Crystal record: PbGe2 (P-6m2)

PbGe2 was derived from SnGe2 (P-6m2; itself made from Ge by substitution) by replacing Sn by Pb.

How was it computed?
GPAW relaxed the cell in PBE, with GPAW's PBE PAW data sets, plane waves to 550 eV, Gaussian smearing of 0.1 eV. That geometry also served for rSCAN (VASP). A copy was also relaxed with the machine-learned potential PET-MAD-S 1.6.

Computing times, on virtual CPUs of a shared server
Method | k-points | One run
PBE (GPAW) | 9×9×2 | 2.1 min on 4 CPUs
rSCAN (VASP) | 9×9×2 | not given
PET-MAD-S 1.6 | n/a | under 1 s on 1 CPU
One run is the wall time to compute the 12-atom cell from scratch, at fixed geometry with those k-points, plus any analysis of its bands, orbitals and charges, which differs between methods.

The density of states is a broadened average over interpolated bands, and can be 20% or more from the value at the Fermi level itself.

What does the calculation predict?
Formation energy (eV/atom): PBE gives 0.220, PET-MAD-S 1.6 gives 0.205
Volume per atom (Å³): PBE gives 29.84, PET-MAD-S 1.6 gives 29.16
Bulk modulus (GPa): PET-MAD-S 1.6 gives 49
Density of states within 0.4 eV of E_F (states/eV per atom): PBE gives 0.23, rSCAN gives 0.19

It has no band gap in PBE, and the states at the Fermi level are mainly Ge p and Pb p.

What is known of its stability?
At 0 K, PET-MAD-S 1.6 finds no imaginary vibration in a supercell of 48 atoms. In PBE it is unstable against its elements.

Where are the atoms?
The crystal is hexagonal (P-6m2). Its primitive cell in POSCAR format:
PbGe2
1.0
-2.178 3.7724 0
-2.178 -3.7724 0
0 0 21.7884
Ge Pb
8 4
Direct
0.6667 0.3333 0.1169
0.6667 0.3333 0.2326
0.3333 0.6667 0.2667
0.6667 0.3333 0.4429
0.6667 0.3333 0.5571
0.6667 0.3333 0.7674
0.3333 0.6667 0.7333
0.6667 0.3333 0.8831
0.3333 0.6667 0.9306
0.3333 0.6667 0.0694
0.3333 0.6667 0.3944
0.3333 0.6667 0.6056